Relaxed structures: CdSnAs2

In CdSnAs2, every As atom was replaced by P or Sb. Each began in the structure of CdSnAs2, and the atoms and the lattice relaxed within its symmetry.

CdSnP2 (I-42d), held on the lattice of CdSnAs2, relaxed in LDA (CP2K):
{"group": "I-42d", "cell": {"a": 6.049, "c": 11.875}, "sites": [["Cd", "4a", 0, 0, 0], ["P", "8d", 0.2414, 0.75, 0.625], ["Sn", "4b", 0, 0, 0.5]]}
